Relaxed structures: Ta2Nb3N5

The amount of C in Ta2Nb3N5 was varied, by putting it in place of one N atom (next to 3 Nb and 3 Ta) in cells of 30 and 10 atoms. In each cell the atoms and the lattice relaxed.

C substituting for N (next to 3 Nb and 3 Ta) in Ta2Nb3N5 (P-6m2), 6.67% C, relaxed in PBEsol (VASP):
{"group": "P31m", "cell": {"a": 5.087, "c": 14.299}, "sites": [["C", "1a", 0, 0, 0.2004], ["N", "1a", 0, 0, 0.4007], ["N", "1a", 0, 0, 0.5999], ["N", "1a", 0, 0, 0.7999], ["N", "1a", 0, 0, 0.9994], ["N", "2b", "1/3", "2/3", 0.1997], ["N", "2b", "1/3", "2/3", 0.4014], ["N", "2b", "1/3", "2/3", 0.5999], ["N", "2b", "1/3", "2/3", 0.7999], ["N", "2b", "1/3", "2/3", 0.999], ["Nb", "3c", 0, 0.3333, 0.4999], ["Nb", "3c", 0, 0.3333, 0.6995], ["Nb", "3c", 0, 0.3336, 0.3002], ["Ta", "3c", 0, 0.3333, 0.1007], ["Ta", "3c", 0, 0.3333, 0.8997]]}

C substituting for N (next to 3 Nb and 3 Ta) in Ta2Nb3N5 (P-6m2), 20% C, relaxed in PBEsol (VASP):
10
Lattice="2.9497 0 0 -1.4748 2.5545 0 0 0 14.2799" pbc="T T T"
N 0 1.703 0.036
Ta 1.475 0.851 1.435
N 0 1.703 2.859
Nb 1.475 0.851 4.292
N 0 1.703 5.709
Nb 1.475 0.851 7.142
N 0 1.703 8.529
Nb 1.475 0.851 10.002
C 0 1.703 11.422
Ta 1.475 0.851 12.833
